Crystal record: Sc4Se3S (Pm-3m)

Sc4Se3S was derived from LuS (Fm-3m) by replacing 75% of the S by Se in an ordered pattern, then replacing Lu by Sc.

Method
PBE: plane-wave DFT (our DFT code), gave the structure
PET-OMat-S: machine-learned potential, relaxed for itself
r2SCAN: meta-GGA DFT (our DFT code), relaxed for itself

Computing times, on virtual CPUs of a shared Intel Xeon (Granite Rapids) server
Method | k-points | One run
PBE (our DFT code) | 7×7×7 | 25 s on 1 CPU
r2SCAN (our DFT code) | 7×7×7 | 20 s on 1 CPU
PET-OMat-S | n/a | under 1 s on 1 CPU
One run is the wall time to compute the 8-atom cell from scratch, at fixed geometry with those k-points, plus any analysis of its bands, orbitals and charges, which differs between methods.

The density of states is a broadened average over interpolated bands, and can be 20% or more from the value at the Fermi level itself. PBE: This metal's shear constants change too much with the k-mesh or smearing to give. The formation energy's elemental references include the S8 molecule.

Properties
Property | Method and value
Formation energy (eV/atom) | PBE gives −1.651, PET-OMat-S gives −1.636, r2SCAN gives −1.885
Volume per atom (Å³) | PBE gives 19.85, PET-OMat-S gives 19.92, r2SCAN gives 19.69
Bulk modulus (GPa) | PBE gives 86, PET-OMat-S gives 82, r2SCAN gives 92
Density of states at E_F (states/eV per atom) | PBE gives 0.56, r2SCAN gives 0.53

It has no band gap in PBE, and the states at the Fermi level are mainly Sc d. With 9×9×9 k-points in place of 7×7×7, PBE gives a density of states at E_F of 0.63 states/eV per atom. PW91 in the program GPAW has no result, as it didn't converge within the allowed steps.

Stability
At 0 K, PBE finds no imaginary vibration at the zone centre, though PET-OMat-S finds it unstable, with imaginary vibration at the zone centre (down to 32i cm⁻¹).

Structure
data_Sc4Se3S
_symmetry_space_group_name_H-M 'Pm-3m'
_symmetry_Int_Tables_number 221
_cell_length_a 5.415
_cell_length_b 5.415
_cell_length_c 5.415
_cell_angle_alpha 90
_cell_angle_beta 90
_cell_angle_gamma 90
loop_
_atom_site_label
_atom_site_fract_x
_atom_site_fract_y
_atom_site_fract_z
Se1 0 0.5 0.5
S1 0 0 0
Sc1 0 0 0.5
Sc2 0.5 0.5 0.5